Crystal record: La3SnP4 (Pm-3m)

This crystal was derived from SnP (Fm-3m) by replacing 75% of the Sn by La in an ordered pattern.

r2SCAN: meta-GGA DFT (VASP), gave the structure
HSE06: hybrid DFT (VASP), at the r2SCAN geometry
PBEsol: plane-wave DFT (VASP), relaxed for itself

Computing times, on virtual CPUs of a shared Intel Xeon server
Method | k-points | One run
r2SCAN (VASP) | 7×7×7 | 3.8 min on 1 CPU
PBEsol (VASP) | 7×7×7 | 2.2 min on 1 CPU
HLE17 (VASP) | 7×7×7 | 38 min on 1 CPU
SCAN (VASP) | 7×7×7 | 4.3 min on 2 CPUs
HSE06 (VASP) | 6×6×6 | 7.3 min on 16 CPUs
One run is the wall time to compute the 8-atom cell from scratch, at fixed geometry with those k-points, plus any analysis of its bands, orbitals and charges, which differs between methods. HSE06 (VASP) takes its exact exchange from every second k-point along each axis.

A machine-learned potential finds that this structure, once disturbed, distorts and gains at least 19 meV per atom. In a related crystal, the density of states within 0.4 eV of E_F still moved on a denser k-mesh. The formation energy's elemental references include orthorhombic P. HSE06 tends to make a metal's bands too wide and its moments too large, so a GGA is often nearer to measurement. The density of states is a broadened average over interpolated bands, and can be 20% or more from the value at the Fermi level itself.

{"space_group": "Pm-3m (No. 221)", "abc_angstrom": [5.994, 5.994, 5.994], "angles": [90, 90, 90], "sites": [["P", "3c", 0, 0.5, 0.5], ["P", "1a", 0, 0, 0], ["La", "3d", 0, 0, 0.5], ["Sn", "1b", 0.5, 0.5, 0.5]]}

At 0 K, PBEsol finds it unstable, with imaginary vibration at the zone centre (down to 76i cm⁻¹).

Formation energy (eV/atom): r2SCAN gives −1.265, PBEsol gives −1.078
Volume per atom (Å³): r2SCAN gives 26.92, PBEsol gives 25.87
Bulk modulus (GPa): PBEsol gives 74
Density of states within 0.4 eV of E_F (states/eV per atom): r2SCAN gives 0.26, HSE06 gives 0.13, PBEsol gives 0.37
Shear modulus (GPa): PBEsol gives 36
Debye temperature from elasticity (K): PBEsol gives 292

It has no band gap in r2SCAN. It has none in HSE06 either. The machine-learned potential PET-OMAD-S disagrees on the shear modulus, giving 19 GPa. LDA in the program GPAW has no result, as it didn't converge within the allowed steps.